Relaxed structures: LuSbO4

In LuSbO4, every Sb atom was replaced by P, As, Nb or Ta. Each began in the structure of LuSbO4, and the atoms and the lattice relaxed within its symmetry.

LuSbO4 (I41/amd), relaxed in PBEsol (VASP):
{"group": "I4_1/amd", "origin": 2, "cell": {"a": 7.116, "c": 6.692}, "sites": [["Lu", "4b", 0, 0.25, 0.375], ["O", "16h", 0, 0.0605, 0.6772], ["Sb", "4a", 0, 0.25, 0.875]]}

LuSbO4 (I41/amd), relaxed in r2SCAN (VASP):
{"group": "I4_1/amd", "origin": 2, "cell": {"a": 7.126, "c": 6.704}, "sites": [["Lu", "4b", 0, 0.25, 0.375], ["O", "16h", 0, 0.0605, 0.6805], ["Sb", "4a", 0, 0.25, 0.875]]}

LuSbO4 (I41/amd), relaxed in N12 (VASP):
{"group": "I4_1/amd", "origin": 2, "cell": {"a": 7.089, "c": 6.677}, "sites": [["Lu", "4b", 0, 0.25, 0.375], ["O", "16h", 0, 0.0609, 0.6802], ["Sb", "4a", 0, 0.25, 0.875]]}

LuSbO4 (I41/amd), relaxed in SCAN (VASP):
{"group": "I4_1/amd", "origin": 2, "cell": {"a": 7.099, "c": 6.689}, "sites": [["Lu", "4b", 0, 0.25, 0.375], ["O", "16h", 0, 0.0604, 0.6793], ["Sb", "4a", 0, 0.25, 0.875]]}

LuPO4 (I41/amd), relaxed in HSE06 (VASP):
{"group": "I4_1/amd", "origin": 2, "cell": {"a": 6.826, "c": 5.961}, "sites": [["Lu", "4b", 0, 0.25, 0.375], ["O", "16h", 0, 0.0747, 0.7139], ["P", "4a", 0, 0.25, 0.875]]}

LuPO4 (I41/amd), relaxed in N12 (VASP):
{"group": "I4_1/amd", "origin": 2, "cell": {"a": 6.765, "c": 5.932}, "sites": [["Lu", "4b", 0, 0.25, 0.375], ["O", "16h", 0, 0.0741, 0.7134], ["P", "4a", 0, 0.25, 0.875]]}

LuAsO4 (I41/amd), relaxed in HSE06 (VASP):
{"group": "I4_1/amd", "origin": 2, "cell": {"a": 6.999, "c": 6.254}, "sites": [["As", "4a", 0, 0.25, 0.875], ["Lu", "4b", 0, 0.25, 0.375], ["O", "16h", 0, 0.0679, 0.6979]]}

LuAsO4 (I41/amd), relaxed in r2SCAN (VASP):
{"group": "I4_1/amd", "origin": 2, "cell": {"a": 6.976, "c": 6.257}, "sites": [["As", "4a", 0, 0.25, 0.875], ["Lu", "4b", 0, 0.25, 0.375], ["O", "16h", 0, 0.0669, 0.697]]}

LuAsO4 (I41/amd), relaxed in N12 (VASP):
{"group": "I4_1/amd", "origin": 2, "cell": {"a": 6.942, "c": 6.226}, "sites": [["As", "4a", 0, 0.25, 0.875], ["Lu", "4b", 0, 0.25, 0.375], ["O", "16h", 0, 0.0676, 0.6966]]}

LuNbO4 (I41/amd), relaxed in HSE06 (VASP):
{"group": "I4_1/amd", "origin": 2, "cell": {"a": 7.166, "c": 6.609}, "sites": [["Lu", "4b", 0, 0.25, 0.375], ["Nb", "4a", 0, 0.25, 0.875], ["O", "16h", 0, 0.0567, 0.6938]]}

LuNbO4 (I41/amd), relaxed in N12 (VASP):
{"group": "I4_1/amd", "origin": 2, "cell": {"a": 7.107, "c": 6.573}, "sites": [["Lu", "4b", 0, 0.25, 0.375], ["Nb", "4a", 0, 0.25, 0.875], ["O", "16h", 0, 0.0556, 0.6934]]}

LuTaO4 (I41/amd), relaxed in HSE06 (VASP):
{"group": "I4_1/amd", "origin": 2, "cell": {"a": 7.18, "c": 6.637}, "sites": [["Lu", "4b", 0, 0.25, 0.375], ["O", "16h", 0, 0.0551, 0.6944], ["Ta", "4a", 0, 0.25, 0.875]]}

LuTaO4 (I41/amd), relaxed in PBEsol (VASP):
{"group": "I4_1/amd", "origin": 2, "cell": {"a": 7.149, "c": 6.586}, "sites": [["Lu", "4b", 0, 0.25, 0.375], ["O", "16h", 0, 0.0538, 0.692], ["Ta", "4a", 0, 0.25, 0.875]]}

LuTaO4 (I41/amd), relaxed in r2SCAN (VASP):
{"group": "I4_1/amd", "origin": 2, "cell": {"a": 7.164, "c": 6.627}, "sites": [["Lu", "4b", 0, 0.25, 0.375], ["O", "16h", 0, 0.0544, 0.693], ["Ta", "4a", 0, 0.25, 0.875]]}

LuTaO4 (I41/amd), relaxed in N12 (VASP):
{"group": "I4_1/amd", "origin": 2, "cell": {"a": 7.119, "c": 6.596}, "sites": [["Lu", "4b", 0, 0.25, 0.375], ["O", "16h", 0, 0.0542, 0.6947], ["Ta", "4a", 0, 0.25, 0.875]]}

LuTaO4 (I41/amd), relaxed in SCAN (VASP):
{"group": "I4_1/amd", "origin": 2, "cell": {"a": 7.131, "c": 6.582}, "sites": [["Lu", "4b", 0, 0.25, 0.375], ["O", "16h", 0, 0.0544, 0.6928], ["Ta", "4a", 0, 0.25, 0.875]]}

LuPO4 (I41/amd), held on the lattice of LuSbO4, relaxed in HSE06 (VASP):
{"group": "I4_1/amd", "origin": 2, "cell": {"a": 7.151, "c": 6.702}, "sites": [["Lu", "4b", 0, 0.25, 0.375], ["O", "16h", 0, 0.0807, 0.7245], ["P", "4a", 0, 0.25, 0.875]]}

LuPO4 (I41/amd), held on the lattice of LuSbO4, relaxed in PBEsol (VASP):
{"group": "I4_1/amd", "origin": 2, "cell": {"a": 7.116, "c": 6.692}, "sites": [["Lu", "4b", 0, 0.25, 0.375], ["O", "16h", 0, 0.0786, 0.722], ["P", "4a", 0, 0.25, 0.875]]}

LuPO4 (I41/amd), held on the lattice of LuSbO4, relaxed in r2SCAN (VASP):
{"group": "I4_1/amd", "origin": 2, "cell": {"a": 7.127, "c": 6.704}, "sites": [["Lu", "4b", 0, 0.25, 0.375], ["O", "16h", 0, 0.0795, 0.7241], ["P", "4a", 0, 0.25, 0.875]]}

LuPO4 (I41/amd), held on the lattice of LuSbO4, relaxed in N12 (VASP):
{"group": "I4_1/amd", "origin": 2, "cell": {"a": 7.089, "c": 6.676}, "sites": [["Lu", "4b", 0, 0.25, 0.375], ["O", "16h", 0, 0.0798, 0.7242], ["P", "4a", 0, 0.25, 0.875]]}
